Computed properties of TiNbWRu3 (P4mm)

TiNbWRu3 was derived from TaNbWRu3 (P4mm; itself made from NbRu by substitution) by replacing Ta by Ti.

How was it computed?
VASP relaxed the cell in r2SCAN, with PBE PAW potentials (Ti_sv, Nb_sv, Ru_pv, W_sv), a 500 eV cutoff, Gaussian smearing of 0.1 eV. A copy was also relaxed with PBEsol (VASP), the machine-learned potential PET-MAD-S 1.6 and TM (VASP).

Computing times, on virtual CPUs of a shared Intel Xeon server
Method | k-points | One run
r2SCAN (VASP) | 13×13×4 | not given
PBEsol (VASP) | 13×13×4 | not given
TM (VASP) | 13×13×4 | not given
PET-MAD-S 1.6 | n/a | under 1 s on 1 CPU
PBEsol+DMFT (w2dynamics) | 14×14×4 | 14 min on 16 CPUs
One run is the wall time to compute the 6-atom cell from scratch, at fixed geometry with those k-points, plus any analysis of its bands, orbitals and charges, which differs between methods. DMFT's k-points and times are for primitive cells, which can have fewer atoms, and one run covers its bands and all the iterations of its loop.

A machine-learned potential finds that this structure, once disturbed, distorts and gains at least 17 meV per atom. TM is Tao and Mo's meta-GGA, which comes from an expansion of the density matrix. The density of states is a broadened average over interpolated bands, and can be 20% or more from the value at the Fermi level itself.

What does the calculation predict?
Method | Formation energy (eV/atom) | Volume per atom (Å³) | Bulk modulus (GPa) | Density of states at E_F (states/eV per atom)
r2SCAN | −0.279 | 15.07 | n/a | 0.86
PBEsol | −0.237 | 14.73 | n/a | 0.89
PET-MAD-S 1.6 | −0.298 | 15.08 | 198 | n/a
TM | −0.239 | 14.96 | n/a | 0.93

It has no band gap in r2SCAN, and the states at the Fermi level are mainly Ru d and W d. Dynamical mean-field theory (PBEsol+DMFT in w2dynamics; U = 3 eV and J = 0.48 eV on Nb d; U = 4.7 eV and J = 0.62 eV on Ru d; U = 3.7 eV and J = 0.57 eV on Ti d) describes the paramagnet at 600 K. Such results depend on U and J. The paramagnet is a Fermi liquid. It has a mass enhancement of 1.1 and no large unscreened d moment.

What is known of its stability?
At 0 K, PET-MAD-S 1.6 finds it unstable, with imaginary vibration in a supercell of 24 atoms (down to 87i cm⁻¹).

Where are the atoms?
The crystal is tetragonal (P4mm). Its primitive cell in POSCAR format:
TiNbWRu3
1.0
2.9856 0 0
0 2.9856 0
0 0 10.1427
Nb Ru Ti W
1 3 1 1
Direct
0 0 0.3251
0.5 0.5 0.1443
0.5 0.5 0.5169
0.5 0.5 0.8415
0 0 0.9987
0 0 0.6735